Orthorhombic Ga2In2BN5 from first principles

Ga2In2BN5 was modelled from Ga2Al2BN5 (Imm2; itself made from AlN by substitution) by replacing Al by In.

Method
HSE06: hybrid DFT (our DFT code), gave the structure
r2SCAN: meta-GGA DFT (our DFT code), relaxed for itself
MACE-MPA-0: machine-learned potential, relaxed for itself

Computing times, on virtual CPUs of a shared AMD EPYC server
Method | k-points | One run
HSE06 (our DFT code) | 5×5×5 | 67 s on 2 CPUs
r2SCAN (our DFT code) | 8×8×8 | 1.9 min on 1 CPU
TPSS (VASP) | 8×8×8 | not given
TASK (VASP) | 8×8×8 | not given
DD-RSH-CAM (our DFT code) | 5×5×5 | 76 s on 2 CPUs
MACE-MPA-0 | n/a | under 1 s on 1 CPU
One run is the wall time to compute the 10-atom cell from scratch, at fixed geometry with those k-points, plus any analysis of its bands, orbitals and charges, which differs between methods. One run of DD-RSH-CAM (our DFT code) leaves out the run for its permittivity. Semilocal runs correct the energies, forces and stresses of HSE06 (our DFT code) for a coarse k-mesh, and a single run's time leaves them out.

A machine-learned potential finds that this structure, once disturbed, distorts and gains at least 134 meV per atom. The HSE06 k-mesh is coarse, which can put its gap about 0.05 eV off.

Structure
The crystal is orthorhombic (Imm2). Its primitive cell in POSCAR format:
Ga2In2BN5
1.0
0 -3.1383 0
-3.1385 0 0
1.5692 -1.5691 -11.7196
B N In Ga
1 5 2 2
Direct
0.8044 0.1956 0.3913
0.0548 0.4452 0.8904
0.6513 0.8487 0.6974
0.2719 0.2281 0.4563
0.8377 0.6623 0.3246
0.4345 0.0655 0.1309
0.9946 0.0054 0.0107
0.2114 0.7886 0.5772
0.603 0.397 0.7939
0.3864 0.6136 0.2272

Properties
Band gap (eV): HSE06 gives 1.86, r2SCAN gives 1.02
Formation energy (eV/atom): HSE06 gives −0.092, r2SCAN gives −0.217, MACE-MPA-0 gives −0.137
Volume per atom (Å³): HSE06 gives 11.54, r2SCAN gives 11.62, MACE-MPA-0 gives 11.75
Harmonic-mean electron mass (m_e): r2SCAN gives 0.141
Harmonic-mean hole mass (m_e): r2SCAN gives 0.31

In HSE06 the gap is direct.

Stability
At 0 K, HSE06 finds it unstable, with imaginary vibration at the zone centre (down to 285i cm⁻¹).